Orthorhombic Cu2ZnCrO4 from first principles

The starting structure is that of Li2BeSiO4 (C2221), with Si replaced by Cr, Li replaced by Cu, and Be replaced by Zn.

Method
VASP relaxed the atoms and the lattice in PBE+U, with PBE PAW potentials (O, Cr_pv, Cu, Zn), a 520 eV cutoff, Gaussian smearing of 0.05 eV, U = 3.7 eV on Cr d and 4×4×4 k-points along the computed cell's own vectors. r2SCAN was run once at that geometry, with no U, from the same starting spins. Its potential for Cr has the 3p shell in the core. The spins are collinear and spin–orbit coupling is left out, so no moment has an orbital part. An atom's moment is the part within a sphere round it, so the atoms' moments needn't add up to the cell's. In a test, such moments on V to Ni lay typically 0.2 to 0.4 μB from measured ordered moments. In a test, a search of spin orders like the one below ended with antiparallel spins for three in four known antiferromagnets, and with parallel ones for seven in eight ferromagnets.

Computing times, on virtual CPUs of a shared Intel Xeon server
Method | k-points | Work | Runs | Total CPU time
PBE+U (VASP) | 4×4×4 | 1 cell of 16 atoms, relaxed | 15 | 3 h
r2SCAN (VASP) | 4×4×4 | 1 cell of 16 atoms, fixed geometry | 1 | 32 min
A total includes any relaxation, mostly from another method's geometry, and further runs for band edges, spin states, other properties or references, whose cells and meshes can differ.

The atoms moved far, or the cell changed much in shape, as it relaxed. So its bonds may not be those of the starting structure. The PBE+U formation energy is against the pure elements, each relaxed by the same method but with no U on Cr. It includes the fitted corrections of Wang et al. (2021) that the Materials Project uses: −0.687 eV for each O and −1.999 eV for each Cr. In a test on known compounds, such values lay typically 0.05 eV per atom from measured enthalpies, and over 0.18 in one case of ten. It doesn't show whether the crystal is stable against other compounds.

Results
Property | Method and value
Net spin moment of the 16-atom cell | PBE+U gives 4.00 μB, r2SCAN gives 4.00 μB
Formation energy | PBE+U gives −1.317 eV/atom
Volume | PBE+U gives 13.93 Å³ per atom

In PBE+U the state given has parallel spins, and a gap at the computed k-points. Its spins started with sizes of 4 μB on Cr and 1 μB on Cu. The crystal was first relaxed from a start with parallel spins, and one other pattern of signs was then tried at that geometry. The first state is the one given. The other had antiparallel spins that cancel, and lay 10 meV per atom of Cr above it. So small a difference leaves the true order open. The relaxation kept the symmetry of the atoms and their starting spins. Any distortions of under 0.02 Å were then averaged out.

Structure
The crystal is orthorhombic, C2221 (No. 20), with a = 8.068 Å, b = 8.580 Å, c = 6.439 Å. These and the sites are of the conventional cell, and the computed one has 16 atoms.

Element | Site | Position | Spin moment in PBE+U (μB) | Spin moment in r2SCAN (μB)
O | 8c | 0.0103, 0.3195, 0.4679 | −0.03 | 0.00
O | 8c | 0.1905, 0.0688, 0.2302 | −0.04 | −0.02
Cr | 4b | 0, 0.1821, 1/4 | 2.16 | 2.00
Cu | 4a | 0.7894, 0, 0 | −0.05 | −0.04
Cu | 4b | 0, 0.7260, 1/4 | −0.04 | −0.02
Zn | 4a | 0.3351, 0, 0 | 0.01 | 0.01